Relaxed structures: Y6Rh5Pd

Films of Y6Rh5Pd with (010) faces were cut to different thicknesses. Each has the bulk's composition, and bare surfaces. Indices refer to the conventional cell of the ordered crystal (Cmmm). On the cubic axes of the simpler crystal in which Rh and Pd aren't told apart, (010) is of the type {110}. The in-plane lattice was held at the bulk's, and all atoms relaxed.

Y6Rh5Pd (Cmmm), relaxed in r2SCAN+D3(BJ):
{"group": "Cmmm", "cell": {"a": 4.81, "b": 14.426, "c": 6.857}, "sites": [["Pd", "2c", 0, 0.5, 0.5], ["Rh", "2b", 0, 0.5, 0], ["Rh", "4i", 0, 0.1666, 0], ["Rh", "4j", 0, 0.1662, 0.5], ["Y", "4k", 0, 0, 0.247], ["Y", "8n", 0, 0.3319, 0.2493]]}

The (010) surface of Y6Rh5Pd (Cmmm), 7.2 Å film, relaxed in r2SCAN:
12
Lattice="6.8975 0 0 0 4.8366 0 0 0 17.8262" pbc="T T F"
Y 1.703 0 6.411
Y 5.194 0 6.411
Rh 0 2.418 6.686
Rh 3.449 2.418 6.696
Rh 0 0 8.913
Pd 3.449 0 8.913
Y 1.703 2.418 8.913
Y 5.194 2.418 8.913
Rh 0 2.418 11.14
Rh 3.449 2.418 11.13
Y 1.703 0 11.415
Y 5.194 0 11.415

The (010) surface of Y6Rh5Pd (Cmmm), 7.2 Å film, relaxed in PBEsol:
12
Lattice="6.8342 0 0 0 4.7884 0 0 0 17.8262" pbc="T T F"
Y 1.689 0 6.434
Y 5.146 0 6.434
Rh 0 2.394 6.711
Rh 3.417 2.394 6.721
Rh 0 0 8.913
Pd 3.417 0 8.913
Y 1.688 2.394 8.913
Y 5.146 2.394 8.913
Rh 0 2.394 11.115
Rh 3.417 2.394 11.105
Y 1.689 0 11.392
Y 5.146 0 11.392

The (010) surface of Y6Rh5Pd (Cmmm), 14.4 Å film, relaxed in r2SCAN:
24
Lattice="6.8975 0 0 0 4.8366 0 0 0 25.0049" pbc="T T F"
Y 1.697 0 6.35
Y 5.201 0 6.35
Rh 0 2.418 6.673
Rh 3.449 2.418 6.691
Rh 0 0 8.797
Pd 3.449 0 8.776
Y 1.7 2.418 8.869
Y 5.197 2.418 8.869
Y 1.717 0 11.293
Y 5.181 0 11.293
Rh 0 2.418 11.335
Rh 3.449 2.418 11.333
Rh 0 0 13.67
Rh 3.449 0 13.671
Y 1.717 2.418 13.712
Y 5.181 2.418 13.712
Y 1.7 0 16.136
Y 5.197 0 16.136
Rh 0 2.418 16.208
Pd 3.449 2.418 16.229
Rh 0 0 18.332
Rh 3.449 0 18.314
Y 1.697 2.418 18.655
Y 5.201 2.418 18.655

The (010) surface of Y6Rh5Pd (Cmmm), 14.4 Å film, relaxed in PBEsol:
24
Lattice="6.8342 0 0 0 4.7884 0 0 0 25.0049" pbc="T T F"
Y 1.683 0 6.412
Y 5.152 0 6.412
Rh 0 2.394 6.74
Rh 3.417 2.394 6.759
Rh 0 0 8.829
Pd 3.417 0 8.806
Y 1.686 2.394 8.914
Y 5.149 2.394 8.914
Y 1.702 0 11.304
Y 5.132 0 11.304
Rh 3.417 2.394 11.349
Rh 0 2.394 11.352
Rh 0 0 13.653
Rh 3.417 0 13.656
Y 1.702 2.394 13.701
Y 5.132 2.394 13.701
Y 1.686 0 16.091
Y 5.149 0 16.091
Rh 0 2.394 16.176
Pd 3.417 2.394 16.199
Rh 3.417 0 18.246
Rh 0 0 18.265
Y 1.683 2.394 18.593
Y 5.152 2.394 18.593

The (010) surface of Y6Rh5Pd (Cmmm), 21.5 Å film, relaxed in r2SCAN:
36
Lattice="6.8975 0 0 0 4.8366 0 0 0 32.1836" pbc="T T F"
Y 1.697 0 6.307
Y 5.201 0 6.307
Rh 0 2.418 6.629
Rh 3.449 2.418 6.647
Pd 3.449 0 8.744
Rh 0 0 8.768
Y 1.701 2.418 8.824
Y 5.197 2.418 8.824
Y 1.718 0 11.252
Y 5.18 0 11.252
Rh 0 2.418 11.285
Rh 3.449 2.418 11.282
Rh 0 0 13.664
Rh 3.449 0 13.669
Y 1.717 2.418 13.65
Y 5.181 2.418 13.65
Y 1.699 0 16.092
Y 5.198 0 16.092
Rh 0 2.418 16.092
Pd 3.449 2.418 16.092
Rh 0 0 18.519
Rh 3.449 0 18.515
Y 1.717 2.418 18.533
Y 5.181 2.418 18.533
Y 1.718 0 20.931
Y 5.18 0 20.931
Rh 0 2.418 20.899
Rh 3.449 2.418 20.902
Rh 0 0 23.416
Pd 3.449 0 23.44
Y 1.701 2.418 23.359
Y 5.197 2.418 23.359
Rh 3.449 2.418 25.537
Rh 0 2.418 25.555
Y 1.697 0 25.877
Y 5.201 0 25.877

The (010) surface of Y6Rh5Pd (Cmmm), 21.5 Å film, relaxed in PBEsol:
36
Lattice="6.8342 0 0 0 4.7884 0 0 0 32.1836" pbc="T T F"
Y 1.683 0 6.408
Y 5.151 0 6.408
Rh 0 2.394 6.732
Rh 3.417 2.394 6.751
Rh 0 0 8.836
Pd 3.417 0 8.812
Y 1.686 2.394 8.907
Y 5.148 2.394 8.907
Y 1.703 0 11.302
Y 5.132 0 11.302
Rh 0 2.394 11.339
Rh 3.417 2.394 11.334
Rh 0 0 13.688
Rh 3.417 0 13.695
Y 1.701 2.394 13.677
Y 5.133 2.394 13.677
Y 1.684 0 16.092
Y 5.15 0 16.092
Rh 0 2.394 16.092
Pd 3.417 2.394 16.092
Rh 0 0 18.496
Rh 3.417 0 18.489
Y 1.701 2.394 18.507
Y 5.133 2.394 18.507
Rh 0 2.394 20.845
Rh 3.417 2.394 20.85
Y 1.703 0 20.882
Y 5.132 0 20.882
Rh 0 0 23.347
Y 1.686 2.394 23.277
Y 5.148 2.394 23.277
Pd 3.417 0 23.372
Rh 3.417 2.394 25.432
Rh 0 2.394 25.451
Y 1.683 0 25.775
Y 5.151 0 25.775

The (010) surface of Y6Rh5Pd (Cmmm), 21.5 Å film, relaxed in r2SCAN+D3(BJ):
36
Lattice="6.8577 0 0 0 4.8093 0 0 0 32.1836" pbc="T T F"
Y 1.688 0 6.334
Y 5.169 0 6.334
Rh 0 2.405 6.663
Rh 3.429 2.405 6.681
Rh 0 0 8.808
Pd 3.429 0 8.783
Y 1.691 2.405 8.858
Y 5.166 2.405 8.858
Y 1.708 0 11.275
Y 5.15 0 11.275
Rh 0 2.405 11.308
Rh 3.429 2.405 11.304
Rh 0 0 13.677
Rh 3.429 0 13.682
Y 1.707 2.405 13.664
Y 5.151 2.405 13.664
Y 1.69 0 16.092
Y 5.167 0 16.092
Rh 0 2.405 16.092
Pd 3.429 2.405 16.092
Rh 0 0 18.506
Rh 3.429 0 18.501
Y 1.707 2.405 18.52
Y 5.151 2.405 18.52
Y 1.708 0 20.908
Y 5.15 0 20.908
Rh 0 2.405 20.875
Rh 3.429 2.405 20.879
Y 1.691 2.405 23.325
Y 5.166 2.405 23.325
Rh 0 0 23.375
Pd 3.429 0 23.401
Rh 0 2.405 25.52
Rh 3.429 2.405 25.503
Y 1.688 0 25.849
Y 5.169 0 25.849
